Relaxed structures: GeSSe

A second layer was laid on a sheet of GeSSe, in different stackings. The atoms and the in-plane lattice relaxed, and the threefold axis kept the layers from sliding.

A sheet of GeSSe, two layers, parallel, Se over Ge, relaxed in PBE+D3(BJ):
6
Lattice="3.4937 0 0 -1.7469 3.0256 0 0 0 21.8215" pbc="T T F"
Se 0 2.017 6.449
Ge 1.747 1.009 7.999
S 0 0 9.38
Se 1.747 1.009 12.428
Ge 0 0 13.989
S 0 2.017 15.368

A sheet of GeSSe, two layers, parallel, Se over Se, relaxed in PBE+D3(BJ):
6
Lattice="3.5101 0 0 -1.7551 3.0398 0 0 0 21.8215" pbc="T T F"
Se 0 2.027 6.54
Ge 1.755 1.013 8.066
S 0 0 9.445
Se 0 2.027 12.376
Ge 1.755 1.013 13.903
S 0 0 15.283

A sheet of GeSSe, two layers, turned 180°, Se over S, relaxed in PBE+D3(BJ):
6
Lattice="3.498 0 0 -1.749 3.0293 0 0 0 22.5216" pbc="T T F"
Se 0 2.02 6.501
Ge 1.749 1.01 8.035
S 0 0 9.418
Se 0 0 13.094
Ge 1.749 1.01 14.641
S 0 2.02 16.023

A sheet of GeSSe, two layers, turned 180°, Se over Se, relaxed in PBE+D3(BJ):
6
Lattice="3.5116 0 0 -1.7558 3.0411 0 0 0 21.8215" pbc="T T F"
Se 0 2.027 6.563
Ge 1.756 1.014 8.09
S 0 0 9.472
Se 0 2.027 12.352
Ge 0 0 13.879
S 1.756 1.014 15.255
